Computed properties of Sc3AgIr2 (P-3m1)

This crystal was modelled from ScIr (Pm-3m) by replacing 33.3% of the Ir by Ag in an ordered pattern.

We optimised the atoms and lattice with plane-wave PBEsol in VASP, keeping the symmetry. For comparison we relaxed it with the machine-learned potential PET-OMAD-S.

Computing times, on virtual CPUs of a shared Intel Xeon server
Method | k-points | One run
PBEsol (VASP) | 10×10×7 | 1.9 min on 1 CPU
PET-OMAD-S | n/a | under 1 s on 1 CPU
One run is the wall time to compute the 6-atom cell from scratch, at fixed geometry with those k-points, plus any analysis of its bands, orbitals and charges, which differs between methods.

The density of states is a broadened average over interpolated bands, and can be 20% or more from the value at the Fermi level itself.

The crystal is trigonal (P-3m1). Its primitive cell in POSCAR format:
Sc3AgIr2
1.0
0 -3.2388 -3.2388
-3.2388 0 -3.2388
3.2607 3.2607 -3.2607
Sc Ag Ir
3 1 2
Direct
0.6667 0.6667 0.178
0 0 0.5
0.3333 0.3333 0.822
0 0 0
0.3333 0.3333 0.3303
0.6667 0.6667 0.6697

At 0 K, PET-OMAD-S finds no imaginary vibration in a supercell of 48 atoms. Its PBEsol energy of mixing from ScIr and ScAg in the Pm-3m structure is −9 meV/atom.

Method | Formation energy (eV/atom) | Volume per atom (Å³) | Bulk modulus (GPa) | Density of states within 0.4 eV of E_F (states/eV per atom)
PBEsol | −0.783 | 17.10 | n/a | 0.50
PET-OMAD-S | −0.781 | 17.02 | 137 | n/a

It has no band gap in PBEsol.